Relaxed structures: HfZrO4

In HfZrO4, a fraction x of the Zr atoms was replaced by Sn. Every composition used one cell of 12 atoms with 2 of these sites, and the atoms and the lattice relaxed.

HfSnO4 (C2/m), relaxed in PBE:
{"group": "C2/m", "cell": {"a": 11.427, "b": 3.993, "c": 8.033, "beta": 110.48}, "sites": [["Hf", "4i", 0.1289, 0, 0.6855], ["O", "4i", 0.0728, 0, 0.4128], ["O", "4i", 0.0775, 0, 0.911], ["O", "4i", 0.1698, 0.5, 0.2111], ["O", "4i", 0.1816, 0.5, 0.7116], ["Sn", "4i", 0.1194, 0, 0.185]]}
